Relaxed structures: Hf2TiSe6

In Hf2TiSe6, a fraction x of the Hf atoms was replaced by Zr. Every composition used one cell of 9 atoms with 2 of these sites, and the atoms and the lattice relaxed.

Hf2TiSe6 (P-31m), relaxed in rev-vdW-DF2 (VASP):
{"group": "P-31m", "cell": {"a": 6.354, "c": 6.11}, "sites": [["Hf", "2c", "1/3", "2/3", 0], ["Se", "6k", 0, 0.3239, 0.257], ["Ti", "1a", 0, 0, 0]]}

Hf2TiSe6 (P-31m), relaxed in r2SCAN+D3(BJ) (VASP):
{"group": "P-31m", "cell": {"a": 6.379, "c": 6.141}, "sites": [["Hf", "2c", "1/3", "2/3", 0], ["Se", "6k", 0, 0.3242, 0.2509], ["Ti", "1a", 0, 0, 0]]}

HfZrTiSe6 (P312), relaxed in HSE06+D3 (VASP):
{"group": "P312", "cell": {"a": 6.382, "c": 6.271}, "sites": [["Hf", "1c", "1/3", "2/3", 0], ["Se", "6l", 0.0028, 0.3229, 0.2462], ["Ti", "1a", 0, 0, 0], ["Zr", "1e", "2/3", "1/3", 0]]}

Zr2TiSe6 (P-31m), relaxed in r2SCAN+D3(BJ) (VASP):
{"group": "P-31m", "cell": {"a": 6.428, "c": 6.119}, "sites": [["Se", "6k", 0, 0.3211, 0.2531], ["Ti", "1a", 0, 0, 0], ["Zr", "2c", "1/3", "2/3", 0]]}
